Relaxed structures: RbKTeSe

In RbKTeSe, a fraction x of the Te atoms was replaced by S. Every composition used one cell of 12 atoms with 3 of these sites, and the atoms and the lattice relaxed.

RbKTeSe (P3m1), relaxed in HSE06 (our DFT code):
{"group": "P3m1", "cell": {"a": 5.501, "c": 6.351}, "sites": [["K", "1b", "1/3", "2/3", 0.4601], ["Rb", "1a", 0, 0, 0.999], ["Se", "1c", "2/3", "1/3", 0.276], ["Te", "1c", "2/3", "1/3", 0.6854]]}

RbKTeSe (P3m1), relaxed in PBEsol (our DFT code):
{"group": "P3m1", "cell": {"a": 5.441, "c": 6.078}, "sites": [["K", "1b", "1/3", "2/3", 0.4582], ["Rb", "1a", 0, 0, 0.0027], ["Se", "1c", "2/3", "1/3", 0.2642], ["Te", "1c", "2/3", "1/3", 0.6955]]}

RbKTeSe (P3m1), relaxed in r2SCAN (our DFT code):
{"group": "P3m1", "cell": {"a": 5.477, "c": 6.338}, "sites": [["K", "1b", "1/3", "2/3", 0.4584], ["Rb", "1a", 0, 0, 0.0013], ["Se", "1c", "2/3", "1/3", 0.2741], ["Te", "1c", "2/3", "1/3", 0.6868]]}

RbKTeSe (P3m1), relaxed in LDA (GPAW):
{"group": "P3m1", "cell": {"a": 5.319, "c": 5.931}, "sites": [["K", "1b", "1/3", "2/3", 0.4561], ["Rb", "1a", 0, 0, 0.0051], ["Se", "1c", "2/3", "1/3", 0.2599], ["Te", "1c", "2/3", "1/3", 0.6993]]}

RbKTeSe (P3m1), relaxed in SOGGA11 (VASP):
{"group": "P3m1", "cell": {"a": 5.811, "c": 7.223}, "sites": [["K", "1b", "1/3", "2/3", 0.4721], ["Rb", "1a", 0, 0, 0.9885], ["Se", "1c", "2/3", "1/3", 0.2997], ["Te", "1c", "2/3", "1/3", 0.6602]]}

RbKTeSe (P3m1), relaxed in r2SCAN+D3(BJ)-ATM (our DFT code):
{"group": "P3m1", "cell": {"a": 5.435, "c": 6.267}, "sites": [["K", "1b", "1/3", "2/3", 0.4572], ["Rb", "1a", 0, 0, 0.0023], ["Se", "1c", "2/3", "1/3", 0.272], ["Te", "1c", "2/3", "1/3", 0.689]]}

Rb3K3Te2SSe3 (R3), relaxed in PBEsol (our DFT code):
{"group": "R3", "cell": {"a": 9.254, "c": 18.193}, "sites": [["K", "9b", 0.0017, 0.6788, 0.1766], ["Rb", "9b", 0.0182, 0.3514, 0.6703], ["S", "3a", 0, 0, 0.1154], ["Se", "3a", 0, 0, 0.2418], ["Se", "3a", 0, 0, 0.5773], ["Se", "3a", 0, 0, 0.9069], ["Te", "3a", 0, 0, 0.4336], ["Te", "3a", 0, 0, 0.7639]]}

Rb3K3Te2SSe3 (R3), relaxed in r2SCAN (our DFT code):
{"group": "R3", "cell": {"a": 9.33, "c": 18.802}, "sites": [["K", "9b", 0.0017, 0.679, 0.8432], ["Rb", "9b", 0.0181, 0.3508, 0.337], ["S", "3a", 0, 0, 0.7832], ["Se", "3a", 0, 0, 0.2413], ["Se", "3a", 0, 0, 0.5725], ["Se", "3a", 0, 0, 0.9055], ["Te", "3a", 0, 0, 0.1023], ["Te", "3a", 0, 0, 0.4342]]}

Rb3K3Te2SSe3 (R3), relaxed in LDA (GPAW):
{"group": "R3", "cell": {"a": 9.052, "c": 17.727}, "sites": [["K", "9b", 0.0014, 0.678, 0.1769], ["Rb", "9b", 0, 0.3148, 0.0035], ["S", "3a", 0, 0, 0.1133], ["Se", "3a", 0, 0, 0.2427], ["Se", "3a", 0, 0, 0.5788], ["Se", "3a", 0, 0, 0.9085], ["Te", "3a", 0, 0, 0.4322], ["Te", "3a", 0, 0, 0.7629]]}

Rb3K3Te2SSe3 (R3), relaxed in SOGGA11 (VASP):
{"group": "R3", "cell": {"a": 9.902, "c": 21.223}, "sites": [["K", "9b", 0.0032, 0.6824, 0.8409], ["Rb", "9b", 0.0121, 0.3443, 0.339], ["S", "3a", 0, 0, 0.7856], ["Se", "3a", 0, 0, 0.2319], ["Se", "3a", 0, 0, 0.5707], ["Se", "3a", 0, 0, 0.894], ["Te", "3a", 0, 0, 0.1094], ["Te", "3a", 0, 0, 0.4483]]}

Rb3K3Te2SSe3 (R3), relaxed in r2SCAN+D3(BJ)-ATM (our DFT code):
{"group": "R3", "cell": {"a": 9.261, "c": 18.601}, "sites": [["K", "9b", 0.0016, 0.6786, 0.1767], ["Rb", "9b", 0.0184, 0.3514, 0.6702], ["S", "3a", 0, 0, 0.1159], ["Se", "3a", 0, 0, 0.2395], ["Se", "3a", 0, 0, 0.5753], ["Se", "3a", 0, 0, 0.9062], ["Te", "3a", 0, 0, 0.435], ["Te", "3a", 0, 0, 0.7666]]}

Rb3K3TeS2Se3 (R3), relaxed in PBEsol (our DFT code):
{"group": "R3", "cell": {"a": 9.086, "c": 17.912}, "sites": [["K", "9b", 0.0121, 0.6766, 0.1727], ["Rb", "9b", 0.0006, 0.3546, 0.6745], ["S", "3a", 0, 0, 0.1107], ["S", "3a", 0, 0, 0.445], ["Se", "3a", 0, 0, 0.2382], ["Se", "3a", 0, 0, 0.5734], ["Se", "3a", 0, 0, 0.9078], ["Te", "3a", 0, 0, 0.7627]]}

Rb3K3TeS2Se3 (R3), relaxed in r2SCAN (our DFT code):
{"group": "R3", "cell": {"a": 9.162, "c": 18.438}, "sites": [["K", "9b", 0.0124, 0.6771, 0.1727], ["Rb", "9b", 0.0007, 0.3551, 0.6744], ["S", "3a", 0, 0, 0.1128], ["S", "3a", 0, 0, 0.4461], ["Se", "3a", 0, 0, 0.2369], ["Se", "3a", 0, 0, 0.5709], ["Se", "3a", 0, 0, 0.9062], ["Te", "3a", 0, 0, 0.7652]]}

RbKSSe (P3m1), relaxed in SOGGA11 (VASP):
{"group": "P3m1", "cell": {"a": 5.524, "c": 6.764}, "sites": [["K", "1b", "1/3", "2/3", 0.4853], ["Rb", "1a", 0, 0, 0.9737], ["S", "1c", "2/3", "1/3", 0.6504], ["Se", "1c", "2/3", "1/3", 0.3112]]}

RbKSSe (P3m1), relaxed in r2SCAN+D3(BJ)-ATM (our DFT code):
{"group": "P3m1", "cell": {"a": 5.161, "c": 5.905}, "sites": [["K", "1b", "1/3", "2/3", 0.4951], ["Rb", "1a", 0, 0, 0.9668], ["S", "1c", "2/3", "1/3", 0.6729], ["Se", "1c", "2/3", "1/3", 0.2857]]}
